Computed properties of AgInI4 (P-3m1)

This crystal was modelled from CuInI4 (P-3m1; itself made from CdI2 by substitution) by replacing Cu by Ag.

How was it computed?
PBE+D3(BJ): plane-wave DFT (Quantum ESPRESSO), gave the structure

Computing times, on virtual CPUs of a shared server
Method | k-points | One run
PBE+D3(BJ) (Quantum ESPRESSO) | 9×9×1 | 1.9 min on 8 CPUs
One run is the wall time to compute the 12-atom cell from scratch, at fixed geometry with those k-points, plus any analysis of its bands, orbitals and charges, which differs between methods.

The density of states is a broadened average over interpolated bands, and can be 20% or more from the value at the Fermi level itself. The formation energy's elemental references include the I2 molecule.

Where are the atoms?
Trigonal, P-3m1 (No. 164), with a = 4.227 Å, c = 25.846 Å
Ag 1a (0, 0, 0), 1b (0, 0, 1/2)
In 2d (1/3, 2/3, 0.2505)
I 2c (0, 0, 0.3226), 2d (2/3, 1/3, 0.4356), 2d (2/3, 1/3, 0.1778), 2d (1/3, 2/3, 0.0643)

What does the calculation predict?
Property | PBE+D3(BJ)
Formation energy (eV/atom) | −0.550
Volume per atom (Å³) | 33.32
Density of states within 0.4 eV of E_F (states/eV per atom) | 0.77

It has no band gap in PBE+D3(BJ), and the states at the Fermi level are mainly I p. Local-orbital LDA in the program SIESTA disagrees on the formation energy, giving −0.719 eV/atom.